Tetragonal LiCuZr4Sb6 from first principles

LiCuZr4Sb6 was derived from CuZr2Sb3 (P-4m2) by replacing 50% of the Cu by Li in an ordered pattern.

How was it computed?
The geometry is from PBEsol (VASP, 520 eV cutoff) under symmetry constraints. Values from the machine-learned potential PET-OMAD-S follow a separate relaxation.

Computing times, on virtual CPUs of a shared server
Method | k-points | One run
PBEsol (VASP) | 6×6×6 | 3.2 min on 4 CPUs
SCAN (VASP) | 6×6×6 | 4.6 min on 16 CPUs
PET-OMAD-S | n/a | under 1 s on 1 CPU
One run is the wall time to compute the 12-atom cell from scratch, at fixed geometry with those k-points, plus any analysis of its bands, orbitals and charges, which differs between methods.

The density of states is a broadened average over interpolated bands, and can be 20% or more from the value at the Fermi level itself.

Where are the atoms?
data_LiCuZr4Sb6
_symmetry_space_group_name_H-M 'I-42m'
_symmetry_Int_Tables_number 121
_cell_length_a 5.531
_cell_length_b 5.531
_cell_length_c 17.075
_cell_angle_alpha 90
_cell_angle_beta 90
_cell_angle_gamma 90
loop_
_atom_site_label
_atom_site_fract_x
_atom_site_fract_y
_atom_site_fract_z
Li1 0 0 0
Cu1 0 0 0.5
Zr1 0.2391 0.2391 0.3671
Sb1 0 0.5 0
Sb2 0.2418 0.2418 0.1879

What does the calculation predict?
Method | Formation energy (eV/atom) | Volume per atom (Å³) | Bulk modulus (GPa) | Density of states within 0.4 eV of E_F (states/eV per atom)
PBEsol | −0.545 | 21.76 | n/a | 0.56
PET-OMAD-S | −0.560 | 21.74 | 89 | n/a

It has no band gap in PBEsol.

What is known of its stability?
At 0 K, PET-OMAD-S finds no imaginary vibration in a supercell of 48 atoms.